Crystal record: BeHg2Zn2S5 (R3m)

BeHg2Zn2S5 was modelled from MgHg2Zn2S5 (R3m; itself made from ZnS by substitution) by replacing Mg by Be.

Our DFT code relaxed the cell in r2SCAN, with our DFT code's soft PAW datasets, plane waves to 500 eV, Gaussian smearing of 0.02 eV. That geometry also served for the hybrid HSE06 (our DFT code).

Computing times, on virtual CPUs of a shared AMD EPYC server
Method | k-points | One run
r2SCAN (our DFT code) | 7×7×7 | 1.8 min on 1 CPU
MGGAC (VASP) | 7×7×7 | not given
HSE06 (our DFT code) | 4×4×4 | 53 s on 2 CPUs
DSH (our DFT code) | 4×4×4 | 77 s on 2 CPUs
One run is the wall time to compute the 10-atom cell from scratch, at fixed geometry with those k-points, plus any analysis of its bands, orbitals and charges, which differs between methods. One run of DSH (our DFT code) leaves out the run for its permittivity.

Spin-orbit coupling is left out of the properties listed below, though the crystal holds Hg. The formation energy's elemental references include the S8 molecule. For the thermal conductivity, force constants were fitted to randomly displaced supercells, with k-meshes of their own, for the phonons' Boltzmann equation with three-phonon, four-phonon and isotope scattering. The crystal is perfect, ordered and at its 0 K volume, and conduction and scattering by electrons are left out. With r2SCAN or PBEsol, half of about 90 measured crystals came within a fifth and nine in ten within a factor of 2, not counting the softest and most anharmonic, for which no value is given. Heat that tunnels between modes is added, by Wigner's formula. Where vibrations are sensitive to thermal motion, as here, PBEsol has typically come out a sixth too low. A random alloy can conduct several times less than an ordered one, and tens of times less if its masses differ widely. A learned potential lacks long-range dipole forces, and is typically 10 to 25% from DFT.

data_BeHg2Zn2S5
_symmetry_space_group_name_H-M 'R3m'
_symmetry_Int_Tables_number 160
_cell_length_a 3.856
_cell_length_b 3.856
_cell_length_c 48.628
_cell_angle_alpha 90
_cell_angle_beta 90
_cell_angle_gamma 120
loop_
_atom_site_label
_atom_site_fract_x
_atom_site_fract_y
_atom_site_fract_z
Be1 0 0 0.8652
S1 0 0 0.3164
S2 0 0 0.9075
S3 0 0 0.5194
S4 0 0 0.7888
S5 0 0 0.0462
Zn1 0 0 0.4717
Zn2 0 0 0.9989
Hg1 0 0 0.2652
Hg2 0 0 0.7375

Property | Method and value
Band gap (eV) | r2SCAN gives 1.12, HSE06 gives 1.74
Formation energy (eV/atom) | r2SCAN gives −0.650
Volume per atom (Å³) | r2SCAN gives 20.87
Mean lattice thermal conductivity at 300 K (W/(m K)) | r2SCAN gives 1.50

In r2SCAN the gap is direct; the valence edge is mainly S p; the conduction edge is mainly Hg s and S s. mBJ in the program VASP has no result, as it failed a test of convergence.

At 0 K, r2SCAN finds no imaginary vibration at the zone centre, though PBEsol in our DFT code finds a vibration that is very soft or unstable.